Relaxed structures: W2B

In W2B, one W atom in 16 was replaced by Al, Ge or Y. All runs used one cell of 24 atoms, in which the atoms and the lattice relaxed.

Al substituting for W in W2B (I4/mcm), 1 in 16, relaxed in r2SCAN:
{"group": "Imm2", "cell": {"a": 7.887, "b": 9.464, "c": 7.837}, "sites": [["Al", "2a", 0, 0, 0.8341], ["B", "8e", 0.2479, 0.3724, 0.2496], ["B", "8e", 0.2494, 0.3753, 0.7495], ["W", "2a", 0, 0, 0.1717], ["W", "2b", 0, 0.5, 0.1702], ["W", "2b", 0, 0.5, 0.8293], ["W", "4c", 0.1674, 0.5, 0.5007], ["W", "4c", 0.1708, 0, 0.5035], ["W", "4d", 0, 0.2473, 0.6716], ["W", "4d", 0, 0.2482, 0.3291], ["W", "8e", 0.1694, 0.2477, 0.9972]]}

Al substituting for W in W2B (I4/mcm), 1 in 16, relaxed in PBEsol:
{"group": "Imm2", "cell": {"a": 7.859, "b": 9.446, "c": 7.801}, "sites": [["Al", "2a", 0, 0, 0.8343], ["B", "8e", 0.2474, 0.3725, 0.2495], ["B", "8e", 0.2493, 0.3752, 0.7494], ["W", "2a", 0, 0, 0.1714], ["W", "2b", 0, 0.5, 0.1701], ["W", "2b", 0, 0.5, 0.8296], ["W", "4c", 0.1671, 0.5, 0.5007], ["W", "4c", 0.1709, 0, 0.5032], ["W", "4d", 0, 0.247, 0.6716], ["W", "4d", 0, 0.2481, 0.3293], ["W", "8e", 0.1695, 0.2478, 0.9973]]}

Al substituting for W in W2B (I4/mcm), 1 in 16, relaxed in r2SCAN+SOC:
{"group": "Imm2", "cell": {"a": 7.89, "b": 9.449, "c": 7.84}, "sites": [["Al", "2a", 0, 0, 0.8346], ["B", "8e", 0.248, 0.3732, 0.2497], ["B", "8e", 0.2496, 0.3756, 0.7494], ["W", "2a", 0, 0, 0.1713], ["W", "2b", 0, 0.5, 0.1699], ["W", "2b", 0, 0.5, 0.8294], ["W", "4c", 0.1672, 0.5, 0.5007], ["W", "4c", 0.1703, 0, 0.5036], ["W", "4d", 0, 0.2473, 0.6715], ["W", "4d", 0, 0.2482, 0.3291], ["W", "8e", 0.1693, 0.2478, 0.997]]}

Al substituting for W in W2B (I4/mcm), 1 in 16, relaxed in HSE06:
{"group": "Imm2", "cell": {"a": 7.869, "b": 9.442, "c": 7.821}, "sites": [["Al", "2a", 0, 0, 0.8342], ["B", "8e", 0.2479, 0.3728, 0.2496], ["B", "8e", 0.2495, 0.3756, 0.7495], ["W", "2a", 0, 0, 0.172], ["W", "2b", 0, 0.5, 0.1703], ["W", "2b", 0, 0.5, 0.8288], ["W", "4c", 0.1676, 0.5, 0.501], ["W", "4c", 0.1708, 0, 0.5038], ["W", "4d", 0, 0.2476, 0.6721], ["W", "4d", 0, 0.2481, 0.3287], ["W", "8e", 0.1697, 0.2476, 0.9968]]}

Ge substituting for W in W2B (I4/mcm), 1 in 16, relaxed in r2SCAN:
{"group": "Imm2", "cell": {"a": 7.946, "b": 9.435, "c": 7.822}, "sites": [["B", "8e", 0.2412, 0.3663, 0.2493], ["B", "8e", 0.2496, 0.3769, 0.7484], ["Ge", "2a", 0, 0, 0.8378], ["W", "2a", 0, 0, 0.1668], ["W", "2b", 0, 0.5, 0.1702], ["W", "2b", 0, 0.5, 0.8294], ["W", "4c", 0.1638, 0.5, 0.5002], ["W", "4c", 0.1724, 0, 0.5039], ["W", "4d", 0, 0.2437, 0.6741], ["W", "4d", 0, 0.2453, 0.3302], ["W", "8e", 0.1698, 0.2491, 0.9971]]}

Ge substituting for W in W2B (I4/mcm), 1 in 16, relaxed in PBEsol:
{"group": "Imm2", "cell": {"a": 7.917, "b": 9.415, "c": 7.79}, "sites": [["B", "8e", 0.2411, 0.3672, 0.2494], ["B", "8e", 0.2495, 0.3767, 0.7483], ["Ge", "2a", 0, 0, 0.8378], ["W", "2a", 0, 0, 0.1665], ["W", "2b", 0, 0.5, 0.17], ["W", "2b", 0, 0.5, 0.8294], ["W", "4c", 0.1639, 0.5, 0.5001], ["W", "4c", 0.1723, 0, 0.5034], ["W", "4d", 0, 0.2433, 0.674], ["W", "4d", 0, 0.2454, 0.3304], ["W", "8e", 0.1698, 0.2494, 0.9973]]}

Ge substituting for W in W2B (I4/mcm), 1 in 16, relaxed in r2SCAN+SOC:
{"group": "Imm2", "cell": {"a": 7.95, "b": 9.423, "c": 7.823}, "sites": [["B", "8e", 0.2413, 0.3674, 0.2496], ["B", "8e", 0.2499, 0.3771, 0.7484], ["Ge", "2a", 0, 0, 0.8378], ["W", "2a", 0, 0, 0.1659], ["W", "2b", 0, 0.5, 0.17], ["W", "2b", 0, 0.5, 0.8293], ["W", "4c", 0.1637, 0.5, 0.5003], ["W", "4c", 0.1719, 0, 0.5039], ["W", "4d", 0, 0.2435, 0.6741], ["W", "4d", 0, 0.2454, 0.3302], ["W", "8e", 0.1697, 0.2494, 0.9971]]}

Ge substituting for W in W2B (I4/mcm), 1 in 16, relaxed in HSE06:
{"group": "Imm2", "cell": {"a": 7.923, "b": 9.417, "c": 7.806}, "sites": [["B", "8e", 0.2416, 0.367, 0.2494], ["B", "8e", 0.2497, 0.3774, 0.7483], ["Ge", "2a", 0, 0, 0.8378], ["W", "2a", 0, 0, 0.1674], ["W", "2b", 0, 0.5, 0.1702], ["W", "2b", 0, 0.5, 0.8292], ["W", "4c", 0.1637, 0.5, 0.5003], ["W", "4c", 0.1724, 0, 0.5041], ["W", "4d", 0, 0.2441, 0.6743], ["W", "4d", 0, 0.2454, 0.3297], ["W", "8e", 0.17, 0.2491, 0.9968]]}

Y substituting for W in W2B (I4/mcm), 1 in 16, relaxed in r2SCAN:
{"group": "Imm2", "cell": {"a": 7.941, "b": 9.634, "c": 7.906}, "sites": [["B", "8e", 0.2433, 0.3591, 0.2489], ["B", "8e", 0.2493, 0.3689, 0.7488], ["W", "2a", 0, 0, 0.1859], ["W", "2b", 0, 0.5, 0.1752], ["W", "2b", 0, 0.5, 0.8294], ["W", "4c", 0.1657, 0.5, 0.5009], ["W", "4c", 0.1747, 0, 0.4985], ["W", "4d", 0, 0.2483, 0.3296], ["W", "4d", 0, 0.2548, 0.6661], ["W", "8e", 0.1705, 0.2509, 0.9983], ["Y", "2a", 0, 0, 0.8352]]}

Y substituting for W in W2B (I4/mcm), 1 in 16, relaxed in PBEsol:
{"group": "Imm2", "cell": {"a": 7.904, "b": 9.608, "c": 7.86}, "sites": [["B", "8e", 0.243, 0.3613, 0.249], ["B", "8e", 0.2495, 0.3702, 0.7487], ["W", "2a", 0, 0, 0.1843], ["W", "2b", 0, 0.5, 0.1742], ["W", "2b", 0, 0.5, 0.8297], ["W", "4c", 0.1659, 0.5, 0.5008], ["W", "4c", 0.1739, 0, 0.4991], ["W", "4d", 0, 0.2484, 0.3296], ["W", "4d", 0, 0.2542, 0.6668], ["W", "8e", 0.1706, 0.251, 0.9983], ["Y", "2a", 0, 0, 0.8356]]}

Y substituting for W in W2B (I4/mcm), 1 in 16, relaxed in r2SCAN+SOC:
{"group": "Imm2", "cell": {"a": 7.947, "b": 9.618, "c": 7.912}, "sites": [["B", "8e", 0.2434, 0.3592, 0.2489], ["B", "8e", 0.2496, 0.3689, 0.7488], ["W", "2a", 0, 0, 0.1858], ["W", "2b", 0, 0.5, 0.1747], ["W", "2b", 0, 0.5, 0.8296], ["W", "4c", 0.1657, 0.5, 0.5011], ["W", "4c", 0.1741, 0, 0.4987], ["W", "4d", 0, 0.2486, 0.3298], ["W", "4d", 0, 0.2551, 0.6659], ["W", "8e", 0.1703, 0.251, 0.9982], ["Y", "2a", 0, 0, 0.8353]]}

Y substituting for W in W2B (I4/mcm), 1 in 16, relaxed in HSE06:
{"group": "Imm2", "cell": {"a": 7.923, "b": 9.612, "c": 7.889}, "sites": [["B", "8e", 0.2438, 0.3596, 0.249], ["B", "8e", 0.249, 0.3687, 0.7489], ["W", "2a", 0, 0, 0.1869], ["W", "2b", 0, 0.5, 0.176], ["W", "2b", 0, 0.5, 0.829], ["W", "4c", 0.1659, 0.5, 0.5007], ["W", "4c", 0.1751, 0, 0.4982], ["W", "4d", 0, 0.2484, 0.3292], ["W", "4d", 0, 0.2548, 0.6659], ["W", "8e", 0.1707, 0.2507, 0.9985], ["Y", "2a", 0, 0, 0.8345]]}

Y substituting for W in W2B (I4/mcm), 1 in 16, relaxed in HISS:
{"group": "Imm2", "cell": {"a": 7.905, "b": 9.572, "c": 7.874}, "sites": [["B", "8e", 0.2442, 0.3588, 0.249], ["B", "8e", 0.2488, 0.3681, 0.749], ["W", "2a", 0, 0, 0.1872], ["W", "2b", 0, 0.5, 0.1764], ["W", "2b", 0, 0.5, 0.8289], ["W", "4c", 0.1659, 0.5, 0.5007], ["W", "4c", 0.1756, 0, 0.4979], ["W", "4d", 0, 0.2483, 0.3293], ["W", "4d", 0, 0.2549, 0.6654], ["W", "8e", 0.1706, 0.2506, 0.9986], ["Y", "2a", 0, 0, 0.8341]]}
